Relaxed structures: Nb3S4

In Nb3S4, one S atom in 16 (6-fold site) was replaced by B, C or F. All runs used one cell of 28 atoms, in which the atoms and the lattice relaxed.

Nb3S4 (P63/m), relaxed in r2SCAN+D3(BJ)+SOC:
{"group": "P6_3/m", "cell": {"a": 9.565, "c": 3.38}, "sites": [["Nb", "6h", 0.1127, 0.4853, 0.75], ["S", "2c", "1/3", "2/3", 0.25], ["S", "6h", 0.0573, 0.7131, 0.75]]}

Nb3S4 (P63/m), relaxed in HSEsol:
{"group": "P6_3/m", "cell": {"a": 9.49, "c": 3.346}, "sites": [["Nb", "6h", 0.1132, 0.4855, 0.75], ["S", "2c", "1/3", "2/3", 0.25], ["S", "6h", 0.058, 0.7126, 0.75]]}

B substituting for S (6-fold site) in Nb3S4 (P63/m), 1 in 16, relaxed in r2SCAN:
{"group": "P-6", "cell": {"a": 9.561, "c": 6.812}, "sites": [["B", "1a", 0, 0, 0], ["Nb", "3j", 0.452, 0.2992, 0], ["Nb", "3k", 0.4602, 0.3081, 0.5], ["Nb", "6l", 0.2046, 0.0371, 0.2295], ["S", "1b", 0, 0, 0.5], ["S", "2i", "2/3", "1/3", 0.2501], ["S", "3j", 0.3863, 0.0138, 0], ["S", "3k", 0.3777, 0.018, 0.5], ["S", "6l", 0.0439, 0.7201, 0.2484]]}

B substituting for S (6-fold site) in Nb3S4 (P63/m), 1 in 16, relaxed in PBEsol:
{"group": "P-6", "cell": {"a": 9.517, "c": 6.652}, "sites": [["B", "1b", 0, 0, 0.5], ["Nb", "3j", 0.4581, 0.1516, 0], ["Nb", "3k", 0.4552, 0.1537, 0.5], ["Nb", "6l", 0.204, 0.168, 0.2669], ["S", "1a", 0, 0, 0], ["S", "2i", "2/3", "1/3", 0.2492], ["S", "3j", 0.3817, 0.3638, 0], ["S", "3k", 0.3884, 0.3728, 0.5], ["S", "6l", 0.0456, 0.3218, 0.2523]]}

B substituting for S (6-fold site) in Nb3S4 (P63/m), 1 in 16, relaxed in r2SCAN+D3(BJ)+SOC:
{"group": "P-6", "cell": {"a": 9.494, "c": 6.782}, "sites": [["B", "1b", 0, 0, 0.5], ["Nb", "3j", 0.4591, 0.1511, 0], ["Nb", "3k", 0.4521, 0.1525, 0.5], ["Nb", "6l", 0.2052, 0.1679, 0.2698], ["S", "1a", 0, 0, 0], ["S", "2i", "2/3", "1/3", 0.2497], ["S", "3j", 0.3781, 0.3617, 0], ["S", "3k", 0.3865, 0.3743, 0.5], ["S", "6l", 0.0463, 0.3258, 0.2517]]}

B substituting for S (6-fold site) in Nb3S4 (P63/m), 1 in 16, relaxed in HSE06:
{"group": "P-6", "cell": {"a": 9.508, "c": 6.738}, "sites": [["B", "1e", "2/3", "1/3", 0], ["Nb", "3j", 0.1187, 0.6322, 0], ["Nb", "3k", 0.1265, 0.6412, 0.5], ["Nb", "6l", 0.4988, 0.1277, 0.2303], ["S", "1f", "2/3", "1/3", 0.5], ["S", "2h", "1/3", "2/3", 0.2503], ["S", "3j", 0.054, 0.3474, 0], ["S", "3k", 0.0456, 0.3511, 0.5], ["S", "6l", 0.343, 0.2884, 0.248]]}

B substituting for S (6-fold site) in Nb3S4 (P63/m), 1 in 16, relaxed in HSEsol:
{"group": "P-6", "cell": {"a": 9.455, "c": 6.668}, "sites": [["B", "1e", "2/3", "1/3", 0], ["Nb", "3j", 0.1195, 0.6328, 0], ["Nb", "3k", 0.1255, 0.6406, 0.5], ["Nb", "6l", 0.4983, 0.1276, 0.2315], ["S", "1f", "2/3", "1/3", 0.5], ["S", "2h", "1/3", "2/3", 0.2507], ["S", "3j", 0.055, 0.3477, 0], ["S", "3k", 0.047, 0.3508, 0.5], ["S", "6l", 0.3435, 0.2876, 0.2479]]}

C substituting for S (6-fold site) in Nb3S4 (P63/m), 1 in 16, relaxed in r2SCAN:
{"group": "P-6", "cell": {"a": 9.555, "c": 6.754}, "sites": [["C", "1e", "2/3", "1/3", 0], ["Nb", "3j", 0.1183, 0.6328, 0], ["Nb", "3k", 0.1229, 0.6407, 0.5], ["Nb", "6l", 0.5019, 0.1299, 0.2265], ["S", "1f", "2/3", "1/3", 0.5], ["S", "2h", "1/3", "2/3", 0.2522], ["S", "3j", 0.0535, 0.3477, 0], ["S", "3k", 0.0419, 0.3515, 0.5], ["S", "6l", 0.3405, 0.2857, 0.2471]]}

C substituting for S (6-fold site) in Nb3S4 (P63/m), 1 in 16, relaxed in PBEsol:
{"group": "P-6", "cell": {"a": 9.512, "c": 6.601}, "sites": [["C", "1f", "2/3", "1/3", 0.5], ["Nb", "3j", 0.1221, 0.4821, 0], ["Nb", "3k", 0.1211, 0.4859, 0.5], ["Nb", "6l", 0.5019, 0.3705, 0.271], ["S", "1e", "2/3", "1/3", 0], ["S", "2h", "1/3", "2/3", 0.2475], ["S", "3j", 0.0458, 0.6939, 0], ["S", "3k", 0.0557, 0.7059, 0.5], ["S", "6l", 0.3426, 0.0583, 0.2533]]}

C substituting for S (6-fold site) in Nb3S4 (P63/m), 1 in 16, relaxed in r2SCAN+D3(BJ)+SOC:
{"group": "P-6", "cell": {"a": 9.484, "c": 6.731}, "sites": [["C", "1b", 0, 0, 0.5], ["Nb", "3j", 0.4551, 0.148, 0], ["Nb", "3k", 0.4519, 0.1519, 0.5], ["Nb", "6l", 0.2041, 0.1652, 0.2723], ["S", "1a", 0, 0, 0], ["S", "2i", "2/3", "1/3", 0.2474], ["S", "3j", 0.3757, 0.3594, 0], ["S", "3k", 0.3867, 0.3741, 0.5], ["S", "6l", 0.05, 0.3284, 0.2531]]}

C substituting for S (6-fold site) in Nb3S4 (P63/m), 1 in 16, relaxed in HSE06:
{"group": "P-6", "cell": {"a": 9.457, "c": 6.733}, "sites": [["C", "1f", "2/3", "1/3", 0.5], ["Nb", "3j", 0.1223, 0.4819, 0], ["Nb", "3k", 0.1183, 0.4857, 0.5], ["Nb", "6l", 0.5012, 0.3728, 0.2718], ["S", "1e", "2/3", "1/3", 0], ["S", "2h", "1/3", "2/3", 0.2471], ["S", "3j", 0.0414, 0.692, 0], ["S", "3k", 0.0531, 0.7067, 0.5], ["S", "6l", 0.339, 0.0544, 0.2536]]}

C substituting for S (6-fold site) in Nb3S4 (P63/m), 1 in 16, relaxed in HSEsol:
{"group": "P-6", "cell": {"a": 9.403, "c": 6.665}, "sites": [["C", "1b", 0, 0, 0.5], ["Nb", "3j", 0.4552, 0.1483, 0], ["Nb", "3k", 0.4524, 0.1523, 0.5], ["Nb", "6l", 0.2046, 0.1657, 0.2709], ["S", "1a", 0, 0, 0], ["S", "2i", "2/3", "1/3", 0.2472], ["S", "3j", 0.3763, 0.3603, 0], ["S", "3k", 0.3873, 0.3739, 0.5], ["S", "6l", 0.0496, 0.3272, 0.2536]]}

F substituting for S (6-fold site) in Nb3S4 (P63/m), 1 in 16, relaxed in r2SCAN:
{"group": "P-6", "cell": {"a": 9.647, "c": 6.721}, "sites": [["F", "1f", "2/3", "1/3", 0.5], ["Nb", "3j", 0.1105, 0.4867, 0], ["Nb", "3k", 0.1063, 0.4841, 0.5], ["Nb", "6l", 0.4807, 0.3713, 0.242], ["S", "1e", "2/3", "1/3", 0], ["S", "2h", "1/3", "2/3", 0.252], ["S", "3j", 0.0608, 0.7159, 0], ["S", "3k", 0.0559, 0.7122, 0.5], ["S", "6l", 0.3514, 0.0629, 0.2496]]}

F substituting for S (6-fold site) in Nb3S4 (P63/m), 1 in 16, relaxed in PBEsol:
{"group": "P-6", "cell": {"a": 9.519, "c": 6.652}, "sites": [["F", "1f", "2/3", "1/3", 0.5], ["Nb", "3j", 0.1149, 0.4869, 0], ["Nb", "3k", 0.1094, 0.484, 0.5], ["Nb", "6l", 0.4823, 0.3692, 0.243], ["S", "1e", "2/3", "1/3", 0], ["S", "2h", "1/3", "2/3", 0.2528], ["S", "3j", 0.0593, 0.7143, 0], ["S", "3k", 0.0557, 0.712, 0.5], ["S", "6l", 0.3493, 0.062, 0.2485]]}

F substituting for S (6-fold site) in Nb3S4 (P63/m), 1 in 16, relaxed in r2SCAN+D3(BJ)+SOC:
{"group": "P-6", "cell": {"a": 9.57, "c": 6.701}, "sites": [["F", "1b", 0, 0, 0.5], ["Nb", "3j", 0.4446, 0.1532, 0], ["Nb", "3k", 0.4403, 0.1506, 0.5], ["Nb", "6l", 0.2231, 0.1856, 0.2426], ["S", "1a", 0, 0, 0], ["S", "2i", "2/3", "1/3", 0.252], ["S", "3j", 0.3931, 0.3835, 0], ["S", "3k", 0.3888, 0.3803, 0.5], ["S", "6l", 0.0466, 0.3178, 0.2496]]}

F substituting for S (6-fold site) in Nb3S4 (P63/m), 1 in 16, relaxed in HSE06:
{"group": "P-6", "cell": {"a": 9.589, "c": 6.68}, "sites": [["F", "1a", 0, 0, 0], ["Nb", "3j", 0.4397, 0.2889, 0], ["Nb", "3k", 0.444, 0.2903, 0.5], ["Nb", "6l", 0.2247, 0.0386, 0.2582], ["S", "1b", 0, 0, 0.5], ["S", "2i", "2/3", "1/3", 0.2481], ["S", "3j", 0.3898, 0.0104, 0], ["S", "3k", 0.3946, 0.0115, 0.5], ["S", "6l", 0.045, 0.7295, 0.2507]]}

F substituting for S (6-fold site) in Nb3S4 (P63/m), 1 in 16, relaxed in HSEsol:
{"group": "P-6", "cell": {"a": 9.506, "c": 6.628}, "sites": [["F", "1f", "2/3", "1/3", 0.5], ["Nb", "3j", 0.1115, 0.4866, 0], ["Nb", "3k", 0.1073, 0.4839, 0.5], ["Nb", "6l", 0.4813, 0.3713, 0.2426], ["S", "1e", "2/3", "1/3", 0], ["S", "2h", "1/3", "2/3", 0.2518], ["S", "3j", 0.0608, 0.7162, 0], ["S", "3k", 0.0567, 0.7132, 0.5], ["S", "6l", 0.3499, 0.0629, 0.2492]]}
